Relaxed structures: SrMg6Al2

Biaxial strain was applied to SrMg6Al2 in the (001) plane. Positive strain is tensile. Indices refer to the conventional cell of the ordered crystal (P4/mmm). The atoms and the rest of the lattice relaxed, so that the only stress is the imposed one.

SrMg6Al2 (P4/mmm), relaxed in PBEsol (VASP):
{"group": "P4/mmm", "cell": {"a": 4.583, "c": 10.286}, "sites": [["Al", "2h", 0.5, 0.5, 0.1256], ["Mg", "1b", 0, 0, 0.5], ["Mg", "1d", 0.5, 0.5, 0.5], ["Mg", "4i", 0, 0.5, 0.2866], ["Sr", "1a", 0, 0, 0]]}

SrMg6Al2 (P4/mmm), relaxed in rSCAN (VASP):
{"group": "P4/mmm", "cell": {"a": 4.608, "c": 10.27}, "sites": [["Al", "2h", 0.5, 0.5, 0.1265], ["Mg", "1b", 0, 0, 0.5], ["Mg", "1d", 0.5, 0.5, 0.5], ["Mg", "4i", 0, 0.5, 0.2867], ["Sr", "1a", 0, 0, 0]]}

SrMg6Al2 (P4/mmm), relaxed in TM (VASP):
{"group": "P4/mmm", "cell": {"a": 4.564, "c": 10.202}, "sites": [["Al", "2h", 0.5, 0.5, 0.1262], ["Mg", "1b", 0, 0, 0.5], ["Mg", "1d", 0.5, 0.5, 0.5], ["Mg", "4i", 0, 0.5, 0.2876], ["Sr", "1a", 0, 0, 0]]}

SrMg6Al2 (P4/mmm), relaxed in vdW-DF-cx (SIESTA):
{"group": "P4/mmm", "cell": {"a": 4.598, "c": 10.413}, "sites": [["Al", "2h", 0.5, 0.5, 0.1247], ["Mg", "1b", 0, 0, 0.5], ["Mg", "1d", 0.5, 0.5, 0.5], ["Mg", "4i", 0, 0.5, 0.2873], ["Sr", "1a", 0, 0, 0]]}

SrMg6Al2 (P4/mmm), -0.75% biaxial strain in the (001) plane, relaxed in r2SCAN (VASP):
{"group": "P4/mmm", "cell": {"a": 4.578, "c": 10.332}, "sites": [["Al", "2h", 0.5, 0.5, 0.1259], ["Mg", "1b", 0, 0, 0.5], ["Mg", "1d", 0.5, 0.5, 0.5], ["Mg", "4i", 0, 0.5, 0.2872], ["Sr", "1a", 0, 0, 0]]}

SrMg6Al2 (P4/mmm), -0.75% biaxial strain in the (001) plane, relaxed in PBEsol (VASP):
{"group": "P4/mmm", "cell": {"a": 4.548, "c": 10.367}, "sites": [["Al", "2h", 0.5, 0.5, 0.1246], ["Mg", "1b", 0, 0, 0.5], ["Mg", "1d", 0.5, 0.5, 0.5], ["Mg", "4i", 0, 0.5, 0.2865], ["Sr", "1a", 0, 0, 0]]}

SrMg6Al2 (P4/mmm), -0.75% biaxial strain in the (001) plane, relaxed in rSCAN (VASP):
{"group": "P4/mmm", "cell": {"a": 4.574, "c": 10.347}, "sites": [["Al", "2h", 0.5, 0.5, 0.1255], ["Mg", "1b", 0, 0, 0.5], ["Mg", "1d", 0.5, 0.5, 0.5], ["Mg", "4i", 0, 0.5, 0.2864], ["Sr", "1a", 0, 0, 0]]}

SrMg6Al2 (P4/mmm), -0.75% biaxial strain in the (001) plane, relaxed in TM (VASP):
{"group": "P4/mmm", "cell": {"a": 4.53, "c": 10.287}, "sites": [["Al", "2h", 0.5, 0.5, 0.1252], ["Mg", "1b", 0, 0, 0.5], ["Mg", "1d", 0.5, 0.5, 0.5], ["Mg", "4i", 0, 0.5, 0.2874], ["Sr", "1a", 0, 0, 0]]}

SrMg6Al2 (P4/mmm), -0.75% biaxial strain in the (001) plane, relaxed in vdW-DF-cx (SIESTA):
{"group": "P4/mmm", "cell": {"a": 4.564, "c": 10.488}, "sites": [["Al", "2h", 0.5, 0.5, 0.1239], ["Mg", "1b", 0, 0, 0.5], ["Mg", "1d", 0.5, 0.5, 0.5], ["Mg", "4i", 0, 0.5, 0.2873], ["Sr", "1a", 0, 0, 0]]}

SrMg6Al2 (P4/mmm), +0.75% biaxial strain in the (001) plane, relaxed in r2SCAN (VASP):
{"group": "P4/mmm", "cell": {"a": 4.647, "c": 10.169}, "sites": [["Al", "2h", 0.5, 0.5, 0.128], ["Mg", "1b", 0, 0, 0.5], ["Mg", "1d", 0.5, 0.5, 0.5], ["Mg", "4i", 0, 0.5, 0.2881], ["Sr", "1a", 0, 0, 0]]}

SrMg6Al2 (P4/mmm), +0.75% biaxial strain in the (001) plane, relaxed in PBEsol (VASP):
{"group": "P4/mmm", "cell": {"a": 4.617, "c": 10.208}, "sites": [["Al", "2h", 0.5, 0.5, 0.1266], ["Mg", "1b", 0, 0, 0.5], ["Mg", "1d", 0.5, 0.5, 0.5], ["Mg", "4i", 0, 0.5, 0.2868], ["Sr", "1a", 0, 0, 0]]}

SrMg6Al2 (P4/mmm), +0.75% biaxial strain in the (001) plane, relaxed in rSCAN (VASP):
{"group": "P4/mmm", "cell": {"a": 4.643, "c": 10.186}, "sites": [["Al", "2h", 0.5, 0.5, 0.1276], ["Mg", "1b", 0, 0, 0.5], ["Mg", "1d", 0.5, 0.5, 0.5], ["Mg", "4i", 0, 0.5, 0.2871], ["Sr", "1a", 0, 0, 0]]}

SrMg6Al2 (P4/mmm), +0.75% biaxial strain in the (001) plane, relaxed in TM (VASP):
{"group": "P4/mmm", "cell": {"a": 4.598, "c": 10.118}, "sites": [["Al", "2h", 0.5, 0.5, 0.1273], ["Mg", "1b", 0, 0, 0.5], ["Mg", "1d", 0.5, 0.5, 0.5], ["Mg", "4i", 0, 0.5, 0.288], ["Sr", "1a", 0, 0, 0]]}

SrMg6Al2 (P4/mmm), +0.75% biaxial strain in the (001) plane, relaxed in vdW-DF-cx (SIESTA):
{"group": "P4/mmm", "cell": {"a": 4.633, "c": 10.335}, "sites": [["Al", "2h", 0.5, 0.5, 0.1257], ["Mg", "1b", 0, 0, 0.5], ["Mg", "1d", 0.5, 0.5, 0.5], ["Mg", "4i", 0, 0.5, 0.2875], ["Sr", "1a", 0, 0, 0]]}

SrMg6Al2 (P4/mmm), +1.5% biaxial strain in the (001) plane, relaxed in r2SCAN (VASP) (doubtful):
{"group": "P4/mmm", "cell": {"a": 4.681, "c": 10.009}, "sites": [["Al", "2h", 0.5, 0.5, 0.1303], ["Mg", "1b", 0, 0, 0.5], ["Mg", "1d", 0.5, 0.5, 0.5], ["Mg", "4i", 0, 0.5, 0.2893], ["Sr", "1a", 0, 0, 0]]}

SrMg6Al2 (P4/mmm), +1.5% biaxial strain in the (001) plane, relaxed in PBEsol (VASP):
{"group": "P4/mmm", "cell": {"a": 4.652, "c": 10.121}, "sites": [["Al", "2h", 0.5, 0.5, 0.1277], ["Mg", "1b", 0, 0, 0.5], ["Mg", "1d", 0.5, 0.5, 0.5], ["Mg", "4i", 0, 0.5, 0.2873], ["Sr", "1a", 0, 0, 0]]}

SrMg6Al2 (P4/mmm), +1.5% biaxial strain in the (001) plane, relaxed in rSCAN (VASP):
{"group": "P4/mmm", "cell": {"a": 4.678, "c": 10.033}, "sites": [["Al", "2h", 0.5, 0.5, 0.1299], ["Mg", "1b", 0, 0, 0.5], ["Mg", "1d", 0.5, 0.5, 0.5], ["Mg", "4i", 0, 0.5, 0.2882], ["Sr", "1a", 0, 0, 0]]}

SrMg6Al2 (P4/mmm), +1.5% biaxial strain in the (001) plane, relaxed in TM (VASP):
{"group": "P4/mmm", "cell": {"a": 4.632, "c": 9.992}, "sites": [["Al", "2h", 0.5, 0.5, 0.129], ["Mg", "1b", 0, 0, 0.5], ["Mg", "1d", 0.5, 0.5, 0.5], ["Mg", "4i", 0, 0.5, 0.2888], ["Sr", "1a", 0, 0, 0]]}

SrMg6Al2 (P4/mmm), +1.5% biaxial strain in the (001) plane, relaxed in vdW-DF-cx (SIESTA):
{"group": "P4/mmm", "cell": {"a": 4.668, "c": 10.259}, "sites": [["Al", "2h", 0.5, 0.5, 0.1266], ["Mg", "1b", 0, 0, 0.5], ["Mg", "1d", 0.5, 0.5, 0.5], ["Mg", "4i", 0, 0.5, 0.2878], ["Sr", "1a", 0, 0, 0]]}

SrMg6Al2 (P4/mmm), +1.5% biaxial strain in the (001) plane, other dimensions held, relaxed in r2SCAN (VASP):
{"group": "P4/mmm", "cell": {"a": 4.681, "c": 10.255}, "sites": [["Al", "2h", 0.5, 0.5, 0.1278], ["Mg", "1b", 0, 0, 0.5], ["Mg", "1d", 0.5, 0.5, 0.5], ["Mg", "4i", 0, 0.5, 0.2875], ["Sr", "1a", 0, 0, 0]]}

SrMg6Al2 (P4/mmm), +1.5% biaxial strain in the (001) plane, other dimensions held, relaxed in PBEsol (VASP):
{"group": "P4/mmm", "cell": {"a": 4.652, "c": 10.285}, "sites": [["Al", "2h", 0.5, 0.5, 0.1264], ["Mg", "1b", 0, 0, 0.5], ["Mg", "1d", 0.5, 0.5, 0.5], ["Mg", "4i", 0, 0.5, 0.2863], ["Sr", "1a", 0, 0, 0]]}

SrMg6Al2 (P4/mmm), +1.5% biaxial strain in the (001) plane, other dimensions held, relaxed in rSCAN (VASP):
{"group": "P4/mmm", "cell": {"a": 4.678, "c": 10.27}, "sites": [["Al", "2h", 0.5, 0.5, 0.1274], ["Mg", "1b", 0, 0, 0.5], ["Mg", "1d", 0.5, 0.5, 0.5], ["Mg", "4i", 0, 0.5, 0.2865], ["Sr", "1a", 0, 0, 0]]}

SrMg6Al2 (P4/mmm), +1.5% biaxial strain in the (001) plane, other dimensions held, relaxed in TM (VASP):
{"group": "P4/mmm", "cell": {"a": 4.632, "c": 10.202}, "sites": [["Al", "2h", 0.5, 0.5, 0.1271], ["Mg", "1b", 0, 0, 0.5], ["Mg", "1d", 0.5, 0.5, 0.5], ["Mg", "4i", 0, 0.5, 0.2874], ["Sr", "1a", 0, 0, 0]]}

SrMg6Al2 (P4/mmm), +1.5% biaxial strain in the (001) plane, other dimensions held, relaxed in vdW-DF-cx (SIESTA):
{"group": "P4/mmm", "cell": {"a": 4.668, "c": 10.413}, "sites": [["Al", "2h", 0.5, 0.5, 0.1254], ["Mg", "1b", 0, 0, 0.5], ["Mg", "1d", 0.5, 0.5, 0.5], ["Mg", "4i", 0, 0.5, 0.2865], ["Sr", "1a", 0, 0, 0]]}
